Relaxed structures: AcZn2PN4

One point defect at a time was put into AcZn2PN4: N vacancy; Ac vacancy; He interstitial. The perfect cell has 32 atoms. Its lattice was held, and the atoms relaxed.

A neutral N vacancy in AcZn2PN4 (I-42m), 32-atom cell, spin-polarized, relaxed in r2SCAN:
31
Lattice="5.3062 -5.3062 0 -5.3062 -5.3062 0 0 5.3062 -7.0914" pbc="T T T"
Ac 0.024 -5.282 -7.087
N -1.71 -3.632 -6.136
N -3.632 -1.71 -6.136
N 1.677 -1.714 -6.121
N -1.714 1.677 -6.121
Zn -0.091 -2.572 -5.338
Zn -2.572 -0.091 -5.338
Zn 2.657 -0.019 -5.295
Zn -0.019 2.657 -5.295
N -0.962 -6.268 -4.465
N -0.96 -0.96 -4.474
N 0.959 0.959 -4.518
Ac 2.566 -2.74 -3.615
P 0.036 -5.27 -3.541
Ac -2.666 -2.666 -3.525
P 0.013 0.013 -3.538
N 0.977 -0.946 -2.581
N -0.946 0.977 -2.581
N 0.961 -6.265 -2.542
N -0.959 -4.345 -2.542
Zn -0.036 -7.942 -1.788
Zn -2.636 -5.342 -1.788
Zn 2.685 -5.314 -1.794
Zn -0.008 -2.621 -1.794
N -3.606 -3.606 -0.984
N 1.712 -3.594 -1.008
N -1.679 -6.985 -0.923
N -1.679 -1.679 -0.925
Ac 0.042 -5.265 -0.044
P -2.663 -2.663 -0.004
P 2.649 -2.657 -0.011

A neutral N vacancy in AcZn2PN4 (I-42m), 32-atom cell, spin-polarized, relaxed in PBEsol:
31
Lattice="5.291 -5.291 0 -5.291 -5.291 0 0 5.291 -7.0165" pbc="T T T"
N -1.698 -3.63 -6.06
N -3.63 -1.698 -6.06
N 1.659 -1.713 -6.041
N -1.713 1.659 -6.041
Zn -0.089 -2.577 -5.269
Zn -2.577 -0.089 -5.269
Zn 2.651 -0.024 -5.242
Zn -0.024 2.651 -5.242
N 0.957 0.957 -4.491
N -0.961 -6.252 -4.427
N -0.971 -0.971 -4.423
Ac 2.568 -2.723 -3.565
P 0.049 -5.242 -3.521
Ac -2.664 -2.664 -3.492
P 0.014 0.014 -3.501
N 0.968 -6.247 -2.519
N -0.956 -4.323 -2.519
N 4.346 -4.307 -2.544
N 0.984 -0.945 -2.544
Zn -0.031 -7.913 -1.77
Zn -2.622 -5.322 -1.77
Zn 2.677 -5.3 -1.784
Zn -0.009 -2.614 -1.784
N -3.601 -3.601 -0.987
N 1.703 -3.588 -1.009
N -1.667 -6.958 -0.92
N -1.668 -1.668 -0.917
Ac -5.268 -5.268 -0.004
Ac 0.043 -5.248 -0.04
P -2.659 -2.659 -0.001
P 2.641 -2.65 -0.009

A neutral Ac vacancy in AcZn2PN4 (I-42m), 32-atom cell, relaxed in r2SCAN:
{"group": "I-4m2", "cell": {"a": 7.504, "c": 14.183}, "sites": [["Ac", "2b", 0, 0, 0.5], ["Ac", "2c", 0, 0.5, 0.25], ["Ac", "2d", 0, 0.5, 0.75], ["N", "8i", 0, 0.1796, 0.1891], ["N", "8i", 0, 0.1817, 0.6765], ["N", "8i", 0, 0.3168, 0.9345], ["N", "8i", 0, 0.3221, 0.4322], ["P", "4e", 0, 0, 0.2573], ["P", "4f", 0, 0.5, 0.5014], ["Zn", "16j", 0.2219, 0.2311, 0.1116]]}

A neutral Ac vacancy in AcZn2PN4 (I-42m), 32-atom cell, relaxed in PBEsol:
{"group": "I-4m2", "cell": {"a": 7.483, "c": 14.033}, "sites": [["Ac", "2b", 0, 0, 0.5], ["Ac", "2c", 0, 0.5, 0.25], ["Ac", "2d", 0, 0.5, 0.75], ["N", "8i", 0, 0.181, 0.1891], ["N", "8i", 0, 0.1832, 0.6753], ["N", "8i", 0, 0.3157, 0.9335], ["N", "8i", 0, 0.321, 0.4316], ["P", "4e", 0, 0, 0.2578], ["P", "4f", 0, 0.5, 0.5017], ["Zn", "16j", 0.224, 0.2325, 0.1125]]}

A neutral He interstitial in AcZn2PN4 (I-42m), 32-atom cell, relaxed in r2SCAN:
33
Lattice="5.3062 -5.3062 0 -5.3062 -5.3062 0 0 5.3062 -7.0914" pbc="T T T"
N -1.706 -3.59 -6.133
N -3.622 -1.666 -6.139
N 1.705 -1.671 -6.133
N -1.684 1.711 -6.139
Zn -2.653 0.022 -5.529
Zn 0 -2.631 -5.294
Zn 2.653 0.022 -5.296
Zn 0 2.676 -5.304
N 0.897 -4.319 -4.541
N 4.317 -0.955 -4.496
N -0.897 -0.942 -4.541
N 0.989 1 -4.497
P -0.032 -5.284 -3.546
He 2.653 -5.282 -3.546
Ac 2.653 -2.675 -3.546
Ac -2.653 -2.587 -3.546
P 0.032 0.023 -3.546
N 0.897 -6.249 -2.55
N -0.989 -4.306 -2.595
N 0.989 -0.955 -2.595
N -0.897 0.988 -2.55
Zn 0 -7.937 -1.797
Zn -2.653 -5.284 -1.795
Zn 0 -2.631 -1.788
Zn 2.653 -5.284 -1.562
N -1.705 -6.977 -0.958
N -3.601 -3.59 -0.958
N 1.684 -3.596 -0.953
N -1.684 -1.666 -0.953
Ac 0 -10.564 0
P -2.653 -7.937 0
P 2.653 -7.937 0
Ac 0 -5.31 0

A neutral He interstitial in AcZn2PN4 (I-42m), 32-atom cell, relaxed in PBEsol:
33
Lattice="5.291 -5.291 0 -5.291 -5.291 0 0 5.291 -7.0165" pbc="T T T"
N -1.695 -3.586 -6.059
N -3.62 -1.656 -6.067
N 1.695 -1.66 -6.059
N -1.672 1.701 -6.066
Zn -2.645 0.022 -5.486
Zn 0 -2.623 -5.239
Zn 2.645 0.022 -5.239
Zn 0 2.668 -5.246
N 0.902 -4.302 -4.505
N 4.3 -0.96 -4.455
N -0.903 -0.944 -4.505
N 0.991 1.004 -4.455
P -0.03 -5.269 -3.508
He 2.645 -5.266 -3.508
Ac 2.645 -2.671 -3.508
Ac -2.645 -2.576 -3.508
P 0.03 0.022 -3.508
N -0.991 -4.287 -2.561
N 0.991 -0.96 -2.562
N 0.903 -6.235 -2.512
N -0.902 0.989 -2.511
Zn 0 -7.914 -1.778
Zn -2.645 -5.269 -1.778
Zn 0 -2.623 -1.771
Zn 2.645 -5.269 -1.531
N -1.695 -6.951 -0.957
N -3.596 -3.586 -0.957
N 1.672 -3.59 -0.95
N -1.671 -1.656 -0.95
Ac 0 -10.533 0
P -2.646 -7.914 0
P 2.646 -7.914 0
Ac 0 -5.294 0
